Relaxed structures: Zr5Ge3

A uniaxial stress strained Zr5Ge3 along [0001]. Positive strain is tensile. The atoms and the rest of the lattice relaxed, so that the only stress is the imposed one.

Zr5Ge3 (P63/mcm), relaxed in PBE (CP2K):
{"group": "P6_3/mcm", "cell": {"a": 8.128, "c": 5.641}, "sites": [["Ge", "6g", 0, 0.3882, 0.75], ["Zr", "4d", "1/3", "2/3", 0], ["Zr", "6g", 0, 0.2535, 0.25]]}

Zr5Ge3 (P63/mcm), +1% uniaxial strain along [0001], relaxed in PBEsol (VASP):
{"group": "P6_3/mcm", "cell": {"a": 8.004, "c": 5.607}, "sites": [["Ge", "6g", 0, 0.3887, 0.75], ["Zr", "4d", "1/3", "2/3", 0], ["Zr", "6g", 0, 0.2537, 0.25]]}

Zr5Ge3 (P63/mcm), +1% uniaxial strain along [0001], relaxed in PBE (CP2K):
{"group": "P6_3/mcm", "cell": {"a": 8.116, "c": 5.698}, "sites": [["Ge", "6g", 0, 0.3884, 0.75], ["Zr", "4d", "1/3", "2/3", 0], ["Zr", "6g", 0, 0.2537, 0.25]]}

Zr5Ge3 (P63/mcm), +2% uniaxial strain along [0001], relaxed in PBEsol (VASP):
{"group": "P6_3/mcm", "cell": {"a": 7.992, "c": 5.663}, "sites": [["Ge", "6g", 0, 0.3889, 0.75], ["Zr", "4d", "1/3", "2/3", 0], ["Zr", "6g", 0, 0.2539, 0.25]]}

Zr5Ge3 (P63/mcm), +2% uniaxial strain along [0001], relaxed in PBE (CP2K):
{"group": "P6_3/mcm", "cell": {"a": 8.104, "c": 5.754}, "sites": [["Ge", "6g", 0, 0.3886, 0.75], ["Zr", "4d", "1/3", "2/3", 0], ["Zr", "6g", 0, 0.2539, 0.25]]}

Zr5Ge3 (P63/mcm), +3% uniaxial strain along [0001], relaxed in PBEsol (VASP):
{"group": "P6_3/mcm", "cell": {"a": 7.98, "c": 5.718}, "sites": [["Ge", "6g", 0, 0.3891, 0.75], ["Zr", "4d", "1/3", "2/3", 0], ["Zr", "6g", 0, 0.2541, 0.25]]}

Zr5Ge3 (P63/mcm), +3% uniaxial strain along [0001], relaxed in PBE (CP2K):
{"group": "P6_3/mcm", "cell": {"a": 8.092, "c": 5.811}, "sites": [["Ge", "6g", 0, 0.3889, 0.75], ["Zr", "4d", "1/3", "2/3", 0], ["Zr", "6g", 0, 0.2541, 0.25]]}

Zr5Ge3 (P63/mcm), +3% uniaxial strain along [0001], other dimensions held, relaxed in PBEsol (VASP):
{"group": "P6_3/mcm", "cell": {"a": 8.016, "c": 5.718}, "sites": [["Ge", "6g", 0, 0.3887, 0.75], ["Zr", "4d", "1/3", "2/3", 0], ["Zr", "6g", 0, 0.2547, 0.25]]}

Zr5Ge3 (P63/mcm), +3% uniaxial strain along [0001], other dimensions held, relaxed in PBE (CP2K):
{"group": "P6_3/mcm", "cell": {"a": 8.128, "c": 5.811}, "sites": [["Ge", "6g", 0, 0.3884, 0.75], ["Zr", "4d", "1/3", "2/3", 0], ["Zr", "6g", 0, 0.2546, 0.25]]}
